Computed properties of CaPr2S3 (P-3m1)

This crystal was derived from CaLa2S3 (P-3m1) by replacing La by Lu, then replacing Lu by Pr.

Method
VASP relaxed the cell in PBEsol, with PBE PAW potentials (S, Ca_sv, Pr), a 500 eV cutoff, Gaussian smearing of 0.1 eV. That geometry also served for the hybrid HSE06 (our DFT code).

Computing times, on virtual CPUs of a shared AMD EPYC server
Method | k-points | One run
PBEsol (VASP) | 11×11×4 | not given
TASK (VASP) | 11×11×4 | not given
r2SCAN (our DFT code) | 11×11×4 | 1.8 min on 1 CPU
HSE03 (our DFT code) | 6×6×2 | 6.4 min on 2 CPUs
HSE06 (our DFT code) | 9×9×3 | 4.9 min on 8 CPUs
One run is the wall time to compute the 6-atom cell from scratch, at fixed geometry with those k-points, plus any analysis of its bands, orbitals and charges, which differs between methods.

The formation energy's elemental references include the S8 molecule. PBEsol: Without U the 4f levels lie too near the Fermi level. HSE06: An open 4f shell can settle in one of several states, which need not be the lowest. HSE06 tends to make a metal's bands too wide and its moments too large, so a GGA is often nearer to measurement. The density of states is a broadened average over interpolated bands, and can be 20% or more from the value at the Fermi level itself. The spins were started parallel, and another order may lie lower.

Structure
data_CaPr2S3
_symmetry_space_group_name_H-M 'P-3m1'
_symmetry_Int_Tables_number 164
_cell_length_a 3.961
_cell_length_b 3.961
_cell_length_c 9.947
_cell_angle_alpha 90
_cell_angle_beta 90
_cell_angle_gamma 120
loop_
_atom_site_label
_atom_site_fract_x
_atom_site_fract_y
_atom_site_fract_z
S1 0 0 0.5
S2 0.6667 0.3333 0.1634
Ca1 0 0 0
Pr1 0.3333 0.6667 0.3355

Properties
Property | Method and value
Formation energy (eV/atom) | PBEsol gives −2.173
Spin moment per atom (μB) | PBEsol gives 0.80, HSE06 gives 0.71
Volume per atom (Å³) | PBEsol gives 22.52
Density of states at E_F (states/eV per atom) | PBEsol gives 2.06, HSE06 gives 0.31

It has no band gap in PBEsol, and the states at the Fermi level are mainly Pr f. It has none in HSE06 either. r2SCAN in our DFT code disagrees on the volume per atom, giving 24.41 Å³. The machine-learned potential PET-OMat-S disagrees on the volume per atom, giving 24.15 Å³. The hybrid HSE06 in the program VASP has no result, as it failed a test of convergence.

Stability
At 0 K, the machine-learned potential PET-OMat-S finds no imaginary vibration in a supercell of 24 atoms.